Relaxed structures: RbF

In RbF, one F atom in 16 was replaced by O, S or Cl. All runs used one cell of 32 atoms, in which the atoms and the lattice relaxed.

O substituting for F in RbF (Fm-3m), 1 in 16, spin-polarized, relaxed in PBEsol (Quantum ESPRESSO):
{"group": "Im-3m", "cell": {"a": 11.232}, "sites": [["F", "6b", 0, 0, 0.5], ["F", "24h", 0, 0.2505, 0.2505], ["O", "2a", 0, 0, 0], ["Rb", "8c", 0.25, 0.25, 0.25], ["Rb", "12d", 0, 0.25, 0.5], ["Rb", "12e", 0, 0, 0.2526]]}

S substituting for F in RbF (Fm-3m), 1 in 16, spin-polarized, relaxed in PBEsol (Quantum ESPRESSO):
{"group": "Im-3m", "cell": {"a": 11.379}, "sites": [["F", "6b", 0, 0, 0.5], ["F", "24h", 0, 0.2535, 0.2535], ["Rb", "8c", 0.25, 0.25, 0.25], ["Rb", "12d", 0, 0.25, 0.5], ["Rb", "12e", 0, 0, 0.2688], ["S", "2a", 0, 0, 0]]}

Cl substituting for F in RbF (Fm-3m), 1 in 16, relaxed in PBEsol (Quantum ESPRESSO):
{"group": "Im-3m", "cell": {"a": 11.363}, "sites": [["Cl", "2a", 0, 0, 0], ["F", "6b", 0, 0, 0.5], ["F", "24h", 0, 0.2529, 0.2529], ["Rb", "8c", 0.25, 0.25, 0.25], ["Rb", "12d", 0, 0.25, 0.5], ["Rb", "12e", 0, 0, 0.2667]]}

Cl substituting for F in RbF (Fm-3m), 1 in 16, relaxed in r2SCAN (VASP):
{"group": "Im-3m", "cell": {"a": 11.423}, "sites": [["Cl", "2a", 0, 0, 0], ["F", "6b", 0, 0, 0.5], ["F", "24h", 0, 0.2527, 0.2527], ["Rb", "8c", 0.25, 0.25, 0.25], ["Rb", "12d", 0, 0.25, 0.5], ["Rb", "12e", 0, 0, 0.2672]]}
